Relaxed structures: GeSiC2

In GeSiC2, every Si atom was replaced by Sn or Pb. Each began in the structure of GeSiC2, and the atoms and the lattice relaxed within its symmetry.

GeSiC2 (R3m), relaxed in PBE (GPAW):
{"group": "R3m", "cell": {"a": 3.181, "c": 16.295}, "sites": [["C", "3a", 0, 0, 0.8905], ["C", "3a", 0, 0, 0.988], ["Ge", "3a", 0, 0, 0.5104], ["Si", "3a", 0, 0, 0.3611]]}

GePbC2 (R3m), unstable to distortion according to a learned potential, relaxed in PBE (GPAW):
{"group": "R3m", "cell": {"a": 3.35, "c": 22.388}, "sites": [["C", "3a", 0, 0, 0.0409], ["C", "3a", 0, 0, 0.1], ["Ge", "3a", 0, 0, 0.4783], ["Pb", "3a", 0, 0, 0.6307]]}
